Relaxed structures: PtNiCu2

In PtNiCu2, a fraction x of the Cu atoms was replaced by Ru. Every composition used one cell of 8 atoms with 4 of these sites, and the atoms and the lattice relaxed.

PtNiCu2 (P4mm), spin-polarized, relaxed in PBEsol:
{"group": "P4mm", "cell": {"a": 2.669, "c": 6.788}, "sites": [["Cu", "1a", 0, 0, 0.7675], ["Cu", "1b", 0.5, 0.5, 0.5303], ["Ni", "1b", 0.5, 0.5, 0.999], ["Pt", "1a", 0, 0, 0.2597]]}

PtNiCu2 (P4mm), spin-polarized, relaxed in r2SCAN (doubtful):
{"group": "P4mm", "cell": {"a": 2.695, "c": 6.764}, "sites": [["Cu", "1a", 0, 0, 0.5308], ["Cu", "1b", 0.5, 0.5, 0.7669], ["Ni", "1a", 0, 0, 0.9994], ["Pt", "1b", 0.5, 0.5, 0.2594]]}

PtNiCu2 (P4mm), spin-polarized, relaxed in HSE06 (doubtful):
{"group": "P4mm", "cell": {"a": 2.708, "c": 6.979}, "sites": [["Cu", "1a", 0, 0, 0.7634], ["Cu", "1b", 0.5, 0.5, 0.5248], ["Ni", "1b", 0.5, 0.5, 0.0068], ["Pt", "1a", 0, 0, 0.2615]]}

Pt2Ni2Cu3Ru (I4mm), spin-polarized, relaxed in r2SCAN (doubtful):
{"group": "I4mm", "cell": {"a": 3.788, "c": 14.143}, "sites": [["Cu", "2a", 0, 0, 0.765], ["Cu", "4b", 0, 0.5, 0.3866], ["Ni", "2a", 0, 0, 0.5018], ["Ni", "2a", 0, 0, 0.9982], ["Pt", "4b", 0, 0.5, 0.1269], ["Ru", "2a", 0, 0, 0.2646]]}

PtNiCuRu (Imm2), relaxed in r2SCAN:
{"group": "Imm2", "cell": {"a": 3.706, "b": 3.835, "c": 14.44}, "sites": [["Cu", "2a", 0, 0, 0.2386], ["Cu", "2b", 0, 0.5, 0.613], ["Ni", "2a", 0, 0, 0.0021], ["Ni", "2a", 0, 0, 0.4969], ["Pt", "2b", 0, 0.5, 0.3748], ["Pt", "2b", 0, 0.5, 0.8676], ["Ru", "2a", 0, 0, 0.7336], ["Ru", "2b", 0, 0.5, 0.1169]]}

PtNiCuRu (Imm2), relaxed in HSE06:
{"group": "Imm2", "cell": {"a": 3.692, "b": 3.879, "c": 14.323}, "sites": [["Cu", "2a", 0, 0, 0.2398], ["Cu", "2b", 0, 0.5, 0.6124], ["Ni", "2a", 0, 0, 0.0025], ["Ni", "2a", 0, 0, 0.4967], ["Pt", "2b", 0, 0.5, 0.3737], ["Pt", "2b", 0, 0.5, 0.8679], ["Ru", "2a", 0, 0, 0.7315], ["Ru", "2b", 0, 0.5, 0.119]]}

PtNiRu2 (P4mm), relaxed in PBEsol:
{"group": "P4mm", "cell": {"a": 2.666, "c": 7.361}, "sites": [["Ni", "1b", 0.5, 0.5, 0.0068], ["Pt", "1a", 0, 0, 0.2557], ["Ru", "1a", 0, 0, 0.7688], ["Ru", "1b", 0.5, 0.5, 0.5253]]}
